Crystal record: TiMo2Pt (P42/mmc)

The starting structure is that of Mo3Pt (Pm-3n), with 1/3 of the Mo replaced by Ti in one ordered arrangement.

Method
Our DFT code relaxed the cell in r2SCAN, with our DFT code's soft PAW datasets, plane waves to 500 eV, Gaussian smearing of 0.1 eV. A copy was also relaxed with PBEsol (our DFT code) and the machine-learned potential PET-MAD-S 1.6.

Computing times, on virtual CPUs of a shared Intel Xeon (Granite Rapids) server
Method | k-points | One run
r2SCAN (our DFT code) | 8×8×8 | 3.7 min on 1 CPU
r2SCAN (GPAW) | 8×8×8 | not given
PBEsol (our DFT code) | 8×8×8 | 73 s on 1 CPU
r2SCAN+SOC (our DFT code) | 8×8×8 | 8.7 min on 2 CPUs
PET-MAD-S 1.6 | n/a | 1.1 s on 1 CPU
One run is the wall time to compute the 8-atom cell from scratch, at fixed geometry with those k-points, plus any analysis of its bands, orbitals and charges, which differs between methods.

The density of states is a broadened average over interpolated bands, and can be 20% or more from the value at the Fermi level itself.

Structure
The crystal is tetragonal (P42/mmc). Its primitive cell in extended XYZ format, in Å:
8
Lattice="4.9991 0 0 0 4.9991 0 0 0 4.9822" pbc="T T T"
Ti 0 0 1.246
Ti 0 0 3.737
Mo 1.244 2.5 2.491
Mo 3.755 2.5 2.491
Mo 2.5 1.244 0
Mo 2.5 3.755 0
Pt 0 2.5 0
Pt 2.5 0 2.491

Properties
Property | Method and value
Formation energy (eV/atom) | r2SCAN gives −0.335, PBEsol gives −0.339, PET-MAD-S 1.6 gives −0.350
Volume per atom (Å³) | r2SCAN gives 15.56, PBEsol gives 15.27, PET-MAD-S 1.6 gives 15.63
Bulk modulus (GPa) | PBEsol gives 250, PET-MAD-S 1.6 gives 206
Density of states at E_F (states/eV per atom) | r2SCAN gives 1.21, PBEsol gives 1.25
Shear modulus (GPa) | PBEsol gives 91, PET-MAD-S 1.6 gives 73
Debye temperature from elasticity (K) | PBEsol gives 374, PET-MAD-S 1.6 gives 337
Highest phonon at Γ (cm⁻¹) | PBEsol gives 346, PET-MAD-S 1.6 gives 371

It has no band gap in r2SCAN. The force field EAM disagrees on the highest TO phonon at Γ, giving 464 cm⁻¹.

Stability
At 0 K, PBEsol finds an imaginary vibration in a supercell of 96 atoms, which may only come from too few k-points.